Relaxed structures: WMoO6

In a sheet of WMoO6, every W atom was replaced by Cr, Te or Re. Each began in the structure of WMoO6, and the atoms and the in-plane lattice relaxed within its symmetry.

A sheet of CrMoO6, relaxed in PBE (doubtful):
8
Lattice="5.0608 0 0 0 3.6456 0 0 0 19.2857" pbc="T T F"
O 1.168 0 6.808
Mo 0.649 0 8.414
O 4.008 0 8.378
O 1.103 1.823 8.98
O 1.57 0 10.371
Cr 1.915 1.823 10.846
O 3.482 1.823 10.992
O 1.305 1.823 12.292

A sheet of ReMoO6, relaxed in PBE:
8
Lattice="3.7712 0 0 0 3.7475 0 0 0 19.3539" pbc="T T F"
O 0.944 0 6.472
Mo 0.944 0 8.143
O 2.83 0 8.425
O 0.944 1.874 8.821
O 0.944 0 10.699
O 2.83 1.874 10.93
Re 0.944 1.874 11.086
O 0.944 1.874 12.777

A sheet of TeMoO6, held on the lattice of WMoO6, relaxed in PBE:
8
Lattice="3.854 0 0 0 3.7105 0 0 0 19.3898" pbc="T T F"
O 0.918 0 6.472
Mo 0.774 0 8.145
O 2.876 0 8.356
O 1.011 1.855 8.718
O 1.003 0 10.565
O 2.946 1.855 10.85
Te 1.026 1.855 11.319
O 1.02 1.855 13.101
